Relaxed structures from a DFT study of F on O's site in HfO2 (P21/c)

They can include metastable forms and reference structures, such as a clean host or a free molecule. Learned potentials proposed many of the starting structures, and made any amorphous part.

A periodic cell (FHf24O47, charge -1), relaxed in HSE06:
72
Lattice="5.9776 -5.1817 -5.2301 5.9776 5.1817 -5.2301 3.3847 0 10.4407" pbc="T T T"
O 8.524 0.922 -7.052
Hf 10.337 -0.158 -6.715
Hf 7.338 -2.782 -6.335
Hf 7.317 2.365 -6.317
O 9.037 -1.706 -6.037
O 10.543 1.336 -5.241
O 6.202 3.947 -5.155
O 11.308 -1.362 -5.12
O 6.232 -1.25 -5.12
O 8.036 -3.474 -4.444
O 7.947 1.796 -4.374
Hf 9.745 -2.368 -4.153
Hf 9.73 2.82 -4.109
Hf 11.957 0.218 -3.847
Hf 6.855 0.215 -3.688
O 8.573 -0.852 -3.428
O 5.382 -3.847 -2.772
O 10.398 1.334 -2.7
O 5.288 1.352 -2.731
O 5.752 -1.334 -2.506
O 10.883 -1.349 -2.53
O 5.872 3.848 -2.548
F 7.824 -4.161 -1.904
O 12.746 0.876 -1.875
O 2.509 0.883 -1.833
O 7.6 0.855 -1.793
Hf 14.431 -0.2 -1.604
Hf 4.226 -0.224 -1.525
Hf 9.331 -0.231 -1.538
Hf 6.445 2.389 -1.107
Hf 6.337 -2.883 -0.967
O 8.175 -1.76 -0.828
O 3.002 -1.663 -0.769
O 8.185 3.488 -0.837
O 4.882 1.241 -0.128
O 10.005 1.248 -0.109
O 10.5 -1.253 0.097
O 5.335 -1.248 0.119
O 7.203 1.733 0.78
O 12.339 1.699 0.766
O 7.154 -3.372 0.861
Hf 8.9 -2.355 1.047
Hf 8.923 2.806 1.065
Hf 0.862 0.182 1.433
Hf 6.026 0.232 1.487
Hf 11.167 0.214 1.54
O 7.737 4.32 1.741
O 12.892 -0.861 1.8
O 7.748 -0.834 1.782
O 2.596 -0.809 1.859
O 9.566 -3.836 2.451
O 4.46 1.314 2.474
O 9.568 1.339 2.486
O 4.96 -1.342 2.728
O 10.051 -1.319 2.709
O 10.04 3.847 2.691
O 6.754 0.879 3.393
Hf 3.481 -0.267 3.698
Hf 8.471 -0.21 3.677
Hf 5.61 -2.863 4.118
Hf 5.577 2.393 4.106
O 7.307 -1.715 4.401
O 7.297 3.465 4.384
O 9.128 -3.919 5.052
O 4.016 1.241 5.084
O 9.103 1.253 5.084
O 4.527 -1.267 5.319
O 6.318 1.732 6.006
Hf 8.064 -2.361 6.295
Hf 8.034 2.814 6.288
Hf 5.155 0.223 6.737
O 6.846 -0.886 7.02

A periodic cell (FHf24O47, net moment 1 μB), relaxed in HSE06:
72
Lattice="5.9776 -5.1817 -5.2301 5.9776 5.1817 -5.2301 3.3847 0 10.4407" pbc="T T T"
O 8.497 0.883 -7.047
Hf 10.193 -0.223 -6.755
Hf 7.291 -2.797 -6.309
Hf 7.311 2.373 -6.325
O 9.015 -1.727 -6.033
O 10.833 1.266 -5.355
O 6.218 -1.26 -5.111
O 11.308 -1.254 -5.12
O 6.214 3.922 -5.125
O 8.025 -3.466 -4.388
O 8.033 1.736 -4.419
Hf 9.758 -2.382 -4.137
Hf 9.75 2.802 -4.105
Hf 6.865 0.223 -3.705
Hf 11.981 0.215 -3.719
O 8.581 -0.864 -3.436
O 10.411 1.287 -2.754
O 5.398 -3.837 -2.711
O 5.293 1.349 -2.735
O 5.766 -1.309 -2.509
O 10.892 -1.348 -2.512
O 5.811 3.875 -2.506
F 7.644 -4.336 -1.77
O 2.484 0.883 -1.806
O 7.606 0.867 -1.811
O 12.716 0.871 -1.841
Hf 14.416 -0.216 -1.558
Hf 4.195 -0.192 -1.536
Hf 9.329 -0.214 -1.545
Hf 6.368 -2.713 -1.055
Hf 6.452 2.39 -1.08
O 8.163 -1.775 -0.866
O 3.035 -1.699 -0.782
O 8.094 3.521 -0.756
O 9.966 1.242 -0.119
O 4.865 1.255 -0.117
O 5.363 -1.264 0.072
O 10.459 -1.27 0.095
O 7.184 -3.476 0.75
O 7.19 1.737 0.793
O 12.305 1.698 0.779
Hf 8.904 -2.395 1.058
Hf 8.897 2.81 1.072
Hf 0.861 0.172 1.458
Hf 6.019 0.232 1.506
Hf 11.116 0.211 1.503
O 7.77 -0.852 1.755
O 12.849 -0.872 1.799
O 2.614 -0.837 1.826
O 7.714 4.304 1.812
O 9.535 -3.843 2.485
O 4.434 1.328 2.498
O 9.569 1.336 2.485
O 5.109 -1.316 2.631
O 10.052 -1.34 2.717
O 10.027 3.851 2.718
O 6.761 0.878 3.393
Hf 3.505 -0.37 3.667
Hf 8.465 -0.224 3.671
Hf 5.53 -2.805 4.112
Hf 5.563 2.36 4.124
O 7.295 -1.717 4.412
O 7.285 3.456 4.414
O 9.112 -3.938 5.096
O 4.015 1.215 5.102
O 9.124 1.254 5.087
O 4.536 -1.281 5.357
O 6.319 1.713 6.017
Hf 8.018 -2.37 6.286
Hf 8.02 2.794 6.293
Hf 5.127 0.219 6.744
O 6.847 -0.875 7.03

A periodic cell (FHf24O47, net moment 1 μB), relaxed in HSE06:
72
Lattice="5.9776 -5.1817 -5.2301 5.9776 5.1817 -5.2301 3.3847 0 10.4407" pbc="T T T"
O 8.483 0.87 -7.037
Hf 10.195 -0.216 -6.757
Hf 7.302 -2.812 -6.327
Hf 7.302 2.371 -6.313
O 9.037 -1.747 -6.056
O 10.776 1.262 -5.326
O 6.232 -1.268 -5.139
O 11.333 -1.25 -5.142
O 6.19 3.916 -5.131
O 8.026 -3.453 -4.39
O 8.008 1.766 -4.407
Hf 9.762 -2.385 -4.159
Hf 9.725 2.806 -4.134
Hf 6.866 0.217 -3.724
Hf 11.966 0.216 -3.725
O 8.632 -0.827 -3.468
O 5.429 -3.88 -2.726
O 10.419 1.336 -2.725
O 5.306 1.362 -2.729
O 5.92 -1.259 -2.565
O 10.904 -1.349 -2.521
O 5.815 3.87 -2.511
F 7.653 -4.304 -1.765
O 2.479 0.844 -1.796
O 7.624 0.885 -1.818
O 12.734 0.866 -1.844
Hf 4.235 -0.274 -1.554
Hf 9.322 -0.219 -1.553
Hf 14.437 -0.224 -1.57
Hf 6.3 -2.699 -1.071
Hf 6.44 2.374 -1.106
O 8.141 -1.731 -0.844
O 8.165 3.492 -0.809
O 2.96 -1.675 -0.728
O 9.998 1.249 -0.12
O 4.886 1.254 -0.116
O 10.455 -1.27 0.092
O 5.353 -1.249 0.138
O 7.153 -3.477 0.747
O 7.192 1.724 0.787
O 12.321 1.698 0.802
Hf 8.872 -2.387 1.045
Hf 8.904 2.8 1.075
Hf 0.875 0.161 1.439
Hf 6.014 0.238 1.514
Hf 11.114 0.203 1.513
O 7.713 -0.885 1.792
O 12.849 -0.868 1.799
O 7.716 4.304 1.787
O 2.607 -0.836 1.868
O 9.537 -3.848 2.47
O 4.423 1.318 2.499
O 9.55 1.322 2.479
O 4.938 -1.347 2.739
O 10.034 -1.342 2.7
O 10.027 3.837 2.701
O 6.744 0.867 3.406
Hf 3.468 -0.276 3.722
Hf 8.467 -0.232 3.685
Hf 5.57 2.38 4.129
Hf 5.607 -2.834 4.151
O 7.304 -1.73 4.431
O 7.283 3.458 4.407
O 9.125 -3.946 5.082
O 4.003 1.234 5.098
O 9.102 1.249 5.09
O 4.517 -1.273 5.335
O 6.301 1.731 6.026
Hf 8.064 -2.378 6.342
Hf 8.021 2.79 6.3
Hf 5.15 0.214 6.765
O 6.873 -0.862 7.012

A periodic cell (FHf24O47, charge +1), relaxed in DD-RSH-CAM:
72
Lattice="5.9776 -5.1817 -5.2301 5.9776 5.1817 -5.2301 3.3847 0 10.4407" pbc="T T T"
O 8.498 0.886 -7.059
Hf 10.189 -0.22 -6.756
Hf 7.295 -2.795 -6.312
Hf 7.309 2.368 -6.331
O 9.013 -1.72 -6.023
O 10.835 1.268 -5.353
O 6.208 -1.265 -5.102
O 11.321 -1.254 -5.129
O 6.21 3.922 -5.129
O 8.037 -3.479 -4.406
O 8.033 1.727 -4.435
Hf 9.752 -2.379 -4.15
Hf 9.727 2.799 -4.136
Hf 6.868 0.216 -3.703
Hf 11.979 0.204 -3.719
O 8.578 -0.873 -3.42
O 5.415 -3.84 -2.707
O 10.42 1.328 -2.742
O 5.306 1.353 -2.732
O 5.757 -1.302 -2.488
O 10.885 -1.341 -2.513
O 5.805 3.876 -2.507
O 12.738 0.871 -1.855
F 7.667 -4.289 -1.789
O 2.49 0.886 -1.821
O 7.619 0.885 -1.827
Hf 14.435 -0.221 -1.567
Hf 4.19 -0.183 -1.532
Hf 9.325 -0.214 -1.544
Hf 6.448 2.388 -1.097
Hf 6.364 -2.703 -1.039
O 3.033 -1.698 -0.78
O 8.142 -1.742 -0.83
O 8.157 3.506 -0.803
O 10.005 1.25 -0.13
O 4.886 1.258 -0.119
O 5.348 -1.267 0.113
O 10.444 -1.273 0.102
O 7.185 -3.494 0.741
O 7.196 1.716 0.774
O 12.321 1.691 0.778
Hf 8.891 -2.392 1.069
Hf 8.903 2.798 1.072
Hf 0.866 0.17 1.451
Hf 6.029 0.231 1.515
Hf 11.123 0.2 1.511
O 7.716 -0.892 1.798
O 12.847 -0.88 1.808
O 7.716 4.292 1.802
O 2.599 -0.856 1.856
O 9.554 -3.85 2.474
O 4.438 1.317 2.493
O 9.566 1.325 2.477
O 4.931 -1.35 2.727
O 10.025 -1.335 2.72
O 10.027 3.843 2.704
O 6.75 0.875 3.387
Hf 3.467 -0.276 3.711
Hf 8.462 -0.217 3.685
Hf 5.606 -2.837 4.136
Hf 5.578 2.383 4.127
O 7.299 -1.723 4.428
O 7.287 3.465 4.416
O 9.126 -3.941 5.091
O 4.013 1.232 5.089
O 9.129 1.254 5.087
O 4.506 -1.274 5.323
O 6.314 1.714 6.005
Hf 8.033 -2.374 6.304
Hf 8.018 2.793 6.29
Hf 5.144 0.213 6.743
O 6.849 -0.88 7.037

A periodic cell (FHf24O47, net moment 1 μB), relaxed in DD-RSH-CAM:
72
Lattice="5.9776 -5.1817 -5.2301 5.9776 5.1817 -5.2301 3.3847 0 10.4407" pbc="T T T"
O 8.499 0.896 -7.06
Hf 10.191 -0.219 -6.756
Hf 7.304 -2.812 -6.328
Hf 7.307 2.374 -6.316
O 9.021 -1.725 -6.03
O 10.796 1.266 -5.336
O 6.217 -1.273 -5.133
O 11.32 -1.254 -5.133
O 6.178 3.912 -5.122
O 8.042 -3.477 -4.414
O 8.032 1.735 -4.434
Hf 9.76 -2.388 -4.156
Hf 9.717 2.805 -4.13
Hf 6.869 0.212 -3.721
Hf 11.972 0.213 -3.726
O 8.619 -0.853 -3.444
O 5.442 -3.88 -2.729
O 10.432 1.332 -2.735
O 5.32 1.363 -2.737
O 5.912 -1.247 -2.558
O 10.891 -1.346 -2.512
O 5.805 3.874 -2.504
O 12.751 0.891 -1.868
F 7.672 -4.276 -1.797
O 2.491 0.868 -1.825
O 7.643 0.913 -1.844
Hf 4.228 -0.277 -1.555
Hf 9.317 -0.217 -1.552
Hf 14.432 -0.223 -1.568
Hf 6.299 -2.691 -1.076
Hf 6.443 2.373 -1.106
O 8.122 -1.706 -0.82
O 8.15 3.515 -0.785
O 2.935 -1.636 -0.696
O 4.901 1.255 -0.119
O 10.012 1.251 -0.128
O 5.341 -1.256 0.143
O 10.442 -1.275 0.099
O 7.169 -3.503 0.719
O 7.208 1.698 0.765
O 12.337 1.676 0.779
Hf 8.866 -2.389 1.045
Hf 8.899 2.797 1.077
Hf 0.878 0.158 1.437
Hf 6.019 0.236 1.514
Hf 11.117 0.201 1.512
O 7.698 -0.909 1.817
O 12.833 -0.893 1.823
O 7.702 4.279 1.811
O 2.592 -0.859 1.896
O 9.546 -3.852 2.462
O 4.436 1.314 2.494
O 9.563 1.319 2.472
O 4.923 -1.344 2.747
O 10.022 -1.339 2.707
O 10.017 3.841 2.708
O 6.759 0.889 3.382
Hf 3.459 -0.274 3.727
Hf 8.465 -0.232 3.688
Hf 5.61 -2.834 4.149
Hf 5.575 2.381 4.126
O 7.269 3.481 4.429
O 7.288 -1.708 4.454
O 9.137 -3.946 5.077
O 4.013 1.24 5.089
O 9.121 1.251 5.083
O 4.501 -1.275 5.339
O 6.316 1.707 6
Hf 8.058 -2.379 6.345
Hf 8.018 2.789 6.302
Hf 5.15 0.216 6.762
O 6.859 -0.881 7.031

A periodic cell (FHf24O47, charge -1), relaxed in DD-RSH-CAM:
72
Lattice="5.9776 -5.1817 -5.2301 5.9776 5.1817 -5.2301 3.3847 0 10.4407" pbc="T T T"
O 8.532 0.935 -7.069
Hf 10.337 -0.155 -6.716
Hf 7.342 -2.781 -6.333
Hf 7.322 2.369 -6.322
O 9.026 -1.692 -6.018
O 10.567 1.349 -5.258
O 11.296 -1.362 -5.117
O 6.219 -1.254 -5.114
O 6.19 3.946 -5.147
O 8.046 -3.495 -4.464
O 7.957 1.78 -4.391
Hf 9.74 -2.372 -4.152
Hf 9.727 2.811 -4.108
Hf 11.973 0.216 -3.852
Hf 6.859 0.211 -3.689
O 8.565 -0.869 -3.412
O 5.392 -3.852 -2.772
O 5.299 1.343 -2.735
O 10.412 1.329 -2.704
O 10.868 -1.351 -2.524
O 5.737 -1.331 -2.504
O 5.854 3.842 -2.546
F 7.851 -4.115 -1.938
O 2.519 0.9 -1.851
O 12.757 0.888 -1.883
O 7.608 0.866 -1.811
Hf 14.426 -0.199 -1.6
Hf 4.219 -0.226 -1.524
Hf 9.331 -0.227 -1.538
Hf 6.447 2.389 -1.107
Hf 6.352 -2.881 -0.969
O 8.174 -1.746 -0.808
O 2.987 -1.647 -0.751
O 8.178 3.495 -0.824
O 4.896 1.239 -0.135
O 10.015 1.253 -0.115
O 5.321 -1.255 0.126
O 10.492 -1.255 0.102
O 12.345 1.687 0.749
O 7.208 1.72 0.764
O 7.155 -3.369 0.856
Hf 8.901 -2.352 1.053
Hf 8.919 2.802 1.064
Hf 0.866 0.176 1.435
Hf 6.028 0.227 1.486
Hf 11.174 0.213 1.539
O 12.882 -0.874 1.812
O 7.746 -0.841 1.796
O 7.729 4.309 1.756
O 2.585 -0.824 1.876
O 9.575 -3.839 2.45
O 4.471 1.308 2.471
O 9.579 1.337 2.481
O 4.941 -1.339 2.734
O 10.042 -1.316 2.714
O 10.027 3.849 2.696
O 6.761 0.891 3.379
Hf 3.47 -0.264 3.701
Hf 8.468 -0.204 3.678
Hf 5.612 -2.86 4.114
Hf 5.579 2.394 4.107
O 7.299 -1.701 4.416
O 7.289 3.475 4.399
O 9.139 -3.917 5.053
O 4.022 1.243 5.08
O 9.115 1.257 5.078
O 4.51 -1.266 5.324
O 6.325 1.716 5.99
Hf 8.058 -2.363 6.298
Hf 8.03 2.809 6.291
Hf 5.155 0.221 6.738
O 6.832 -0.903 7.036

A periodic cell (FHf24O47, net moment 1 μB), relaxed in DD-RSH-CAM:
72
Lattice="5.9776 -5.1817 -5.2301 5.9776 5.1817 -5.2301 3.3847 0 10.4407" pbc="T T T"
O 8.503 0.892 -7.059
Hf 10.189 -0.221 -6.754
Hf 7.296 -2.795 -6.309
Hf 7.315 2.376 -6.323
O 9.009 -1.718 -6.021
O 10.842 1.268 -5.358
O 6.209 -1.262 -5.108
O 11.298 -1.256 -5.117
O 6.205 3.922 -5.12
O 8.031 -3.475 -4.4
O 8.039 1.726 -4.431
Hf 9.755 -2.384 -4.138
Hf 9.746 2.8 -4.103
Hf 6.869 0.22 -3.705
Hf 11.985 0.212 -3.719
O 8.575 -0.874 -3.423
O 10.422 1.285 -2.758
O 5.407 -3.837 -2.714
O 5.302 1.347 -2.739
O 5.757 -1.308 -2.505
O 10.883 -1.348 -2.509
O 5.801 3.877 -2.502
O 12.722 0.881 -1.854
F 7.648 -4.325 -1.786
O 2.49 0.892 -1.818
O 7.611 0.876 -1.823
Hf 14.412 -0.213 -1.558
Hf 4.191 -0.191 -1.536
Hf 9.326 -0.211 -1.546
Hf 6.372 -2.713 -1.053
Hf 6.455 2.393 -1.08
O 8.157 -1.764 -0.854
O 3.029 -1.69 -0.77
O 8.084 3.53 -0.741
O 9.976 1.242 -0.121
O 4.875 1.256 -0.119
O 5.356 -1.268 0.073
O 10.449 -1.272 0.099
O 7.189 -3.485 0.738
O 7.196 1.725 0.78
O 12.31 1.69 0.766
Hf 8.901 -2.398 1.058
Hf 8.892 2.807 1.071
Hf 0.864 0.17 1.459
Hf 6.025 0.227 1.506
Hf 11.121 0.209 1.504
O 7.766 -0.862 1.767
O 12.843 -0.881 1.811
O 2.608 -0.843 1.834
O 7.708 4.293 1.826
O 9.545 -3.845 2.482
O 4.446 1.327 2.493
O 9.579 1.335 2.482
O 5.101 -1.309 2.631
O 10.042 -1.339 2.721
O 10.017 3.853 2.722
O 6.768 0.887 3.38
Hf 3.496 -0.37 3.668
Hf 8.461 -0.221 3.671
Hf 5.532 -2.799 4.111
Hf 5.567 2.362 4.125
O 7.289 -1.706 4.423
O 7.279 3.466 4.426
O 9.123 -3.936 5.094
O 4.027 1.218 5.1
O 9.134 1.256 5.084
O 4.525 -1.282 5.361
O 6.325 1.703 6.005
Hf 8.014 -2.371 6.284
Hf 8.016 2.792 6.293
Hf 5.131 0.216 6.744
O 6.841 -0.884 7.042
